Relaxed structures: AgC4N3

In AgC4N3, one Ag atom in 4 was replaced by Cu, Zn or Hg. All runs used one cell of 32 atoms, in which the atoms and the lattice relaxed.

AgC4N3 (Ima2), relaxed in BEEF-vdW (VASP) (doubtful: it relaxed to a cell whose proportions differ from the given one's by over 8%):
{"group": "Ima2", "cell": {"a": 7.93, "b": 10.997, "c": 6.429}, "sites": [["Ag", "4b", 0.25, 0.1241, 0.9911], ["C", "4b", 0.25, 0.5531, 0.0685], ["C", "4b", 0.25, 0.6201, 0.8831], ["C", "8c", 0.097, 0.6507, 0.7875], ["N", "4b", 0.25, 0.0033, 0.7226], ["N", "8c", 0.0309, 0.1766, 0.2081]]}

AgC4N3 (Ima2), relaxed in r2SCAN+D4 (our DFT code):
{"group": "Ima2", "cell": {"a": 7.855, "b": 9.634, "c": 6.363}, "sites": [["Ag", "4b", 0.25, 0.1392, 0.9926], ["C", "4b", 0.25, 0.5523, 0.068], ["C", "4b", 0.25, 0.6243, 0.8777], ["C", "8c", 0.0954, 0.6591, 0.784], ["N", "4b", 0.25, 0.0058, 0.7273], ["N", "8c", 0.0356, 0.1882, 0.2114]]}

AgC4N3 (Ima2), relaxed in HSE06+D3(BJ) (our DFT code):
{"group": "Ima2", "cell": {"a": 7.885, "b": 9.834, "c": 6.377}, "sites": [["Ag", "4b", 0.25, 0.1342, 0.9962], ["C", "4b", 0.25, 0.5524, 0.0693], ["C", "4b", 0.25, 0.6235, 0.8802], ["C", "8c", 0.0966, 0.6566, 0.7847], ["N", "4b", 0.25, 0.0059, 0.7261], ["N", "8c", 0.0316, 0.1836, 0.2076]]}

Cu substituting for Ag in AgC4N3 (Ima2), 1 in 4, relaxed in r2SCAN+D3(BJ) (our DFT code):
32
Lattice="0 0.1439 6.133 -7.7624 0 0 0 -9.8097 -0.2322" pbc="T T T"
Ag -5.822 -1.392 0.104
C -5.822 -6.084 0.563
C -1.941 -3.627 0.713
C -7.021 -6.345 1.222
C -4.623 -6.345 1.222
C -3.162 -3.173 1.203
C -0.719 -3.173 1.203
N -1.941 -9.434 1.306
N -5.822 -9.588 1.365
N -7.433 -2.81 1.55
N -4.211 -2.81 1.55
N -3.637 -6.59 1.779
N -0.245 -6.59 1.779
C -5.822 -9.125 2.43
C -1.941 -0.273 2.501
Ag -1.941 -6.222 3.108
Ag -5.822 -3.166 3.169
C -1.941 -1.072 3.649
C -5.822 -8.578 3.718
C -3.16 -1.461 4.204
C -0.721 -1.461 4.204
N -5.822 -5.017 4.317
C -7.035 -8.359 4.368
C -4.608 -8.359 4.368
N -7.435 -1.77 4.607
N -4.209 -1.77 4.607
N -3.579 -8.198 4.884
N -0.303 -8.198 4.884
N -1.941 -5.162 4.923
C -5.822 -5.426 5.404
Cu -1.941 -8.427 5.777
C -1.941 -4.403 5.798

Cu substituting for Ag in AgC4N3 (Ima2), 1 in 4, relaxed in rVV10 (our DFT code):
32
Lattice="0 0.1159 6.2064 -7.812 0 0 0 -9.8999 -0.188" pbc="T T T"
Ag -5.859 -1.369 0.093
C -5.859 -6.157 0.599
C -1.953 -3.646 0.733
C -3.181 -3.199 1.235
C -0.725 -3.199 1.235
C -7.065 -6.419 1.262
C -4.653 -6.419 1.262
N -5.859 -9.67 1.428
N -1.953 -9.552 1.38
N -7.478 -2.84 1.589
N -4.24 -2.84 1.589
N -3.661 -6.666 1.827
N -0.245 -6.666 1.827
C -5.859 -9.209 2.503
C -1.953 -0.306 2.54
Ag -1.953 -6.253 3.154
Ag -5.859 -3.307 3.178
C -1.953 -1.107 3.697
C -5.859 -8.665 3.802
C -3.177 -1.496 4.264
C -0.729 -1.496 4.264
N -5.859 -5.085 4.421
C -7.079 -8.452 4.461
C -4.639 -8.452 4.461
N -7.49 -1.809 4.684
N -4.228 -1.809 4.684
N -3.603 -8.298 4.988
N -0.303 -8.298 4.988
N -1.953 -5.201 4.987
C -5.859 -5.511 5.511
Cu -1.953 -8.562 5.908
C -1.953 -4.443 5.875

Cu substituting for Ag in AgC4N3 (Ima2), 1 in 4, relaxed in BEEF-vdW (VASP) (doubtful: it relaxed to a cell whose proportions differ from the given one's by over 8%):
32
Lattice="0 0.1028 6.203 -7.8467 0 0 0 -11.2461 -0.1353" pbc="T T T"
Ag -5.885 -1.384 0.086
C -5.885 -7.01 0.664
C -1.962 -4.205 0.657
C -3.177 -3.8 1.22
C -0.746 -3.8 1.22
C -7.092 -7.343 1.289
C -4.678 -7.343 1.289
N -1.962 -10.966 1.377
N -5.885 -11.147 1.604
N -7.569 -3.458 1.673
N -4.201 -3.458 1.673
N -3.68 -7.639 1.822
N -0.243 -7.639 1.822
C -1.962 -0.384 2.477
C -5.885 -10.566 2.619
Ag -5.885 -4.075 3.111
Ag -1.962 -7.025 3.156
C -1.962 -1.168 3.64
C -5.885 -9.896 3.857
C -3.17 -1.531 4.255
C -0.753 -1.531 4.255
C -7.107 -9.647 4.5
C -4.663 -9.647 4.5
N -5.885 -5.556 4.684
N -1.962 -5.685 4.838
N -7.596 -1.84 4.775
N -4.174 -1.84 4.775
N -3.628 -9.473 5.019
N -0.296 -9.473 5.019
C -5.885 -6.173 5.677
C -1.962 -4.958 5.753
Cu -1.962 -9.839 5.961

Cu substituting for Ag in AgC4N3 (Ima2), 1 in 4, relaxed in r2SCAN+D4 (our DFT code):
32
Lattice="0 0.1441 6.1162 -7.7608 0 0 0 -9.8858 -0.23" pbc="T T T"
Ag -5.821 -1.412 0.115
C -5.821 -6.137 0.555
C -1.94 -3.663 0.713
C -7.019 -6.399 1.214
C -4.622 -6.399 1.214
C -3.161 -3.206 1.2
C -0.719 -3.206 1.2
N -1.94 -9.5 1.308
N -5.821 -9.666 1.357
N -7.431 -2.84 1.546
N -4.21 -2.84 1.546
N -3.636 -6.643 1.773
N -0.244 -6.643 1.773
C -5.821 -9.197 2.419
C -1.94 -0.269 2.497
Ag -1.94 -6.276 3.103
Ag -5.821 -3.174 3.176
C -1.94 -1.074 3.641
C -5.821 -8.645 3.706
C -3.16 -1.465 4.194
C -0.72 -1.465 4.194
N -5.821 -5.043 4.302
C -7.034 -8.426 4.355
C -4.607 -8.426 4.355
N -7.432 -1.774 4.596
N -4.209 -1.774 4.596
N -3.577 -8.265 4.87
N -0.303 -8.265 4.87
N -1.94 -5.208 4.915
C -5.821 -5.466 5.384
Cu -1.94 -8.493 5.763
C -1.94 -4.444 5.785

Cu substituting for Ag in AgC4N3 (Ima2), 1 in 4, relaxed in HSE06+D3(BJ) (our DFT code):
32
Lattice="0 0.0969 6.1833 -7.7805 0 0 0 -10.0491 -0.1533" pbc="T T T"
Ag -5.835 -1.356 0.077
C -5.835 -6.271 0.636
C -1.945 -3.721 0.701
C -3.16 -3.299 1.229
C -0.73 -3.299 1.229
C -7.034 -6.56 1.28
C -4.637 -6.56 1.28
N -1.945 -9.768 1.375
N -5.835 -9.917 1.527
N -7.481 -2.959 1.632
N -4.189 -2.959 1.632
N -3.654 -6.813 1.828
N -0.236 -6.813 1.828
C -1.945 -0.345 2.499
C -5.835 -9.405 2.562
Ag -1.945 -6.375 3.133
Ag -5.835 -3.444 3.12
C -1.945 -1.11 3.667
C -5.835 -8.8 3.823
C -3.156 -1.477 4.255
C -0.734 -1.477 4.255
C -7.049 -8.571 4.47
C -4.622 -8.571 4.47
N -5.835 -5.039 4.543
N -7.497 -1.774 4.719
N -4.174 -1.774 4.719
N -1.945 -5.208 4.894
N -3.601 -8.411 4.987
N -0.289 -8.411 4.987
C -5.835 -5.551 5.577
C -1.945 -4.493 5.795
Cu -1.945 -8.715 5.914

Cu substituting for Ag in AgC4N3 (Ima2), 1 in 4, relaxed in LDA (CP2K):
32
Lattice="0 0.0847 5.9443 -7.755 0 0 0 -9.6516 -0.134" pbc="T T T"
Ag -5.816 -1.41 0.061
C -5.816 -5.976 0.59
C -1.939 -3.564 0.747
C -3.161 -3.106 1.212
C -0.717 -3.106 1.212
N -5.816 -9.445 1.293
C -7.004 -6.226 1.257
C -4.628 -6.226 1.257
N -1.939 -9.239 1.401
N -7.399 -2.752 1.52
N -4.233 -2.752 1.52
N -3.648 -6.463 1.839
N -0.23 -6.463 1.839
C -5.816 -8.996 2.37
C -1.939 -0.273 2.48
Ag -1.939 -6.196 3.023
Ag -5.816 -3.151 3.028
C -1.939 -1.106 3.594
C -5.816 -8.48 3.663
C -3.159 -1.502 4.126
C -0.718 -1.502 4.126
N -5.816 -4.905 4.182
C -7.026 -8.284 4.313
C -4.607 -8.284 4.313
N -7.402 -1.81 4.486
N -4.231 -1.81 4.486
N -3.564 -8.139 4.819
N -0.313 -8.139 4.819
N -1.939 -5.245 4.848
C -5.816 -5.356 5.258
Cu -1.939 -8.341 5.683
C -1.939 -4.442 5.691

Hg substituting for Ag in AgC4N3 (Ima2), 1 in 4, spin-polarized, relaxed in r2SCAN+D3(BJ) (our DFT code) (doubtful):
32
Lattice="0 0.0039 6.3649 -7.8266 0 0 0 -9.9792 -0.003" pbc="T T T"
Ag -5.87 -1.402 0.217
Hg -1.957 -8.543 0.284
C -1.957 -3.875 0.675
C -5.87 -6.184 0.767
C -7.085 -6.581 1.323
C -4.655 -6.581 1.323
C -3.157 -3.609 1.331
C -0.756 -3.609 1.331
N -1.957 -0.696 1.462
N -3.621 -6.898 1.753
N -0.293 -6.898 1.753
N -7.591 -3.367 1.884
N -4.149 -3.367 1.884
N -5.87 -0.458 2.124
C -1.957 -0.896 2.61
C -5.87 -9.651 2.974
Ag -5.87 -3.643 3.235
Ag -1.957 -6.491 3.336
C -5.87 -8.695 3.992
C -1.957 -1.209 3.966
C -7.09 -8.197 4.445
C -4.65 -8.197 4.445
N -1.957 -4.713 4.627
C -3.161 -1.416 4.639
C -0.752 -1.416 4.639
N -3.604 -7.785 4.754
N -0.31 -7.785 4.754
N -5.87 -4.601 5.122
N -7.582 -1.601 5.202
N -4.158 -1.601 5.202
C -1.957 -4.344 5.729
C -5.87 -5.32 6.031

Hg substituting for Ag in AgC4N3 (Ima2), 1 in 4, spin-polarized, relaxed in rVV10 (our DFT code) (doubtful):
32
Lattice="0 -0.0026 6.4425 -7.8681 0 0 0 -10.0096 0.0072" pbc="T T T"
Hg -1.967 -8.592 0.232
Ag -5.901 -1.364 0.237
C -1.967 -3.891 0.683
C -5.901 -6.248 0.778
C -7.128 -6.648 1.326
C -4.675 -6.648 1.326
C -3.173 -3.644 1.354
C -0.761 -3.644 1.354
N -1.967 -0.742 1.513
N -3.62 -6.957 1.742
N -0.314 -6.957 1.742
N -7.633 -3.418 1.926
N -4.169 -3.418 1.926
N -5.901 -0.473 2.182
C -1.967 -0.906 2.677
C -5.901 -9.68 3.038
Ag -1.967 -6.449 3.345
Ag -5.901 -3.714 3.289
C -5.901 -8.705 4.05
C -1.967 -1.191 4.047
C -7.127 -8.19 4.49
C -4.675 -8.19 4.49
N -1.967 -4.684 4.676
C -3.178 -1.396 4.727
C -0.757 -1.396 4.727
N -3.623 -7.753 4.781
N -0.311 -7.753 4.781
N -5.901 -4.645 5.208
N -7.622 -1.588 5.297
N -4.18 -1.588 5.297
C -1.967 -4.339 5.796
C -5.901 -5.373 6.121

Hg substituting for Ag in AgC4N3 (Ima2), 1 in 4, spin-polarized, relaxed in BEEF-vdW (VASP) (doubtful: it relaxed to a cell whose proportions differ from the given one's by over 8%):
32
Lattice="0 -0.0012 6.4756 -7.8792 0 0 0 -11.3602 0.0059" pbc="T T T"
Ag -5.909 -1.38 0.193
Hg -1.97 -9.759 0.495
C -1.97 -4.396 0.73
C -5.909 -6.983 0.752
C -7.126 -7.353 1.34
C -4.693 -7.353 1.34
C -3.176 -4.096 1.376
C -0.764 -4.096 1.376
N -1.97 -0.829 1.512
N -3.668 -7.648 1.828
N -0.272 -7.648 1.828
N -7.648 -3.823 1.927
N -4.171 -3.823 1.927
N -5.909 -0.282 2.063
C -1.97 -1.073 2.662
C -5.909 -10.858 2.936
Ag -5.909 -4.322 3.313
Ag -1.97 -7.346 3.541
C -5.909 -9.918 3.976
C -1.97 -1.439 4.011
C -7.129 -9.421 4.455
C -4.69 -9.421 4.455
C -3.181 -1.647 4.688
C -0.759 -1.647 4.688
N -3.659 -8.99 4.816
N -0.281 -8.99 4.816
N -1.97 -5.544 4.903
N -5.909 -5.475 5.147
N -7.634 -1.835 5.256
N -4.184 -1.835 5.256
C -1.97 -5.028 5.954
C -5.909 -6.165 6.089

Hg substituting for Ag in AgC4N3 (Ima2), 1 in 4, spin-polarized, relaxed in r2SCAN+D4 (our DFT code):
32
Lattice="0 0.0043 6.3499 -7.8255 0 0 0 -10.0628 -0.0035" pbc="T T T"
Ag -5.869 -1.42 0.215
Hg -1.956 -8.604 0.304
C -1.956 -3.898 0.675
C -5.869 -6.222 0.767
C -7.085 -6.618 1.322
C -4.653 -6.618 1.322
C -3.157 -3.628 1.328
C -0.756 -3.628 1.328
N -1.956 -0.692 1.453
N -3.619 -6.935 1.752
N -0.294 -6.935 1.752
N -7.588 -3.382 1.877
N -4.15 -3.382 1.877
N -5.869 -0.456 2.113
C -1.956 -0.905 2.599
C -5.869 -9.732 2.961
Ag -5.869 -3.669 3.226
Ag -1.956 -6.561 3.346
C -5.869 -8.775 3.979
C -1.956 -1.229 3.952
C -7.09 -8.278 4.432
C -4.648 -8.278 4.432
N -1.956 -4.774 4.625
C -3.162 -1.439 4.624
C -0.751 -1.439 4.624
N -3.601 -7.869 4.741
N -0.311 -7.869 4.741
N -5.869 -4.643 5.104
N -7.579 -1.625 5.184
N -4.159 -1.625 5.184
C -1.956 -4.386 5.72
C -5.869 -5.36 6.014

Hg substituting for Ag in AgC4N3 (Ima2), 1 in 4, spin-polarized, relaxed in LDA (CP2K) (doubtful):
32
Lattice="0 0.0183 6.1659 -7.7951 0 0 0 -9.5965 -0.0257" pbc="T T T"
Hg -1.949 -8.156 0.163
Ag -5.846 -1.309 0.175
C -1.949 -3.75 0.625
C -5.846 -6.014 0.754
C -7.072 -6.422 1.261
C -4.621 -6.422 1.261
C -3.134 -3.521 1.304
C -0.763 -3.521 1.304
N -1.949 -0.624 1.349
N -3.542 -6.727 1.608
N -0.356 -6.727 1.608
N -7.58 -3.307 1.901
N -4.113 -3.307 1.901
N -5.846 -0.511 2.089
C -1.949 -0.811 2.506
C -5.846 -9.297 2.901
Ag -5.846 -3.506 3.078
Ag -1.949 -6.274 3.155
C -5.846 -8.317 3.888
C -1.949 -1.088 3.862
C -7.075 -7.826 4.303
C -4.618 -7.826 4.303
N -1.949 -4.507 4.357
N -3.532 -7.441 4.532
N -0.365 -7.441 4.532
C -3.14 -1.272 4.548
C -0.757 -1.272 4.548
N -5.846 -4.33 4.978
N -7.565 -1.446 5.141
N -4.127 -1.446 5.141
C -1.949 -4.159 5.472
C -5.846 -5.09 5.862
